Monoclinic Rh3Pt2Ni from first principles

Rh3Pt2Ni was derived from Ru3Pt2Ni (C2/m; itself made from Pt by substitution) by replacing Ru by Rh.

Method
The geometry is from r2SCAN (our DFT code, 500 eV cutoff) under symmetry constraints. Single-point runs followed with LDA+SOC (VASP). Values from PBEsol (our DFT code) follow a separate relaxation.

Computing times, on virtual CPUs of a shared AMD EPYC server
Method | k-points | One run
r2SCAN (our DFT code) | 14×7×14 | 2.8 min on 2 CPUs
PBEsol (our DFT code) | 14×7×14 | 1.7 min on 2 CPUs
LDA+SOC (VASP) | 14×7×14 | not given
OFR2 (VASP) | 14×7×14 | not given
One run is the wall time to compute the 6-atom cell from scratch, at fixed geometry with those k-points, plus any analysis of its bands, orbitals and charges, which differs between methods.

r2SCAN tends to overstate a metal's moments. The density of states is a broadened average over interpolated bands, and can be 20% or more from the value at the Fermi level itself. Bulk Rh3Pt2Ni was computed with parallel spins. At its relaxed geometry under PBEsol, one antiparallel start ends within 15 meV per magnetic atom, so the true order is left open. That test may not hold for r2SCAN, which finds much larger moments.

Properties
Property | Method and value
Formation energy (eV/atom) | r2SCAN gives −0.022, PBEsol gives 0.003
Spin moment per atom (μB) | r2SCAN gives 0.55, PBEsol gives 0.19, LDA+SOC gives 0.08
Volume per atom (Å³) | r2SCAN gives 13.91, PBEsol gives 13.59
Bulk modulus (GPa) | r2SCAN gives 248, PBEsol gives 276
Density of states at E_F (states/eV per atom) | r2SCAN gives 1.17, PBEsol gives 1.69, LDA+SOC gives 1.80
Shear modulus (GPa) | r2SCAN gives 119, PBEsol gives 127

It has no band gap in r2SCAN, and the states at the Fermi level are mainly Rh d and Pt d.

Stability
At 0 K, PBEsol finds no imaginary vibration at the zone centre.

Structure
The crystal is monoclinic (C2/m). Its primitive cell in extended XYZ format, in Å:
6
Lattice="0 2.7096 0 -1.2108 0 5.2593 5.853 -1.3548 0.024" pbc="T T T"
Ni 0 0 0
Rh 1.517 1.355 1.768
Rh -0.605 0 2.63
Rh 3.125 0 3.515
Pt 0.876 1.355 4.405
Pt 3.766 0 0.878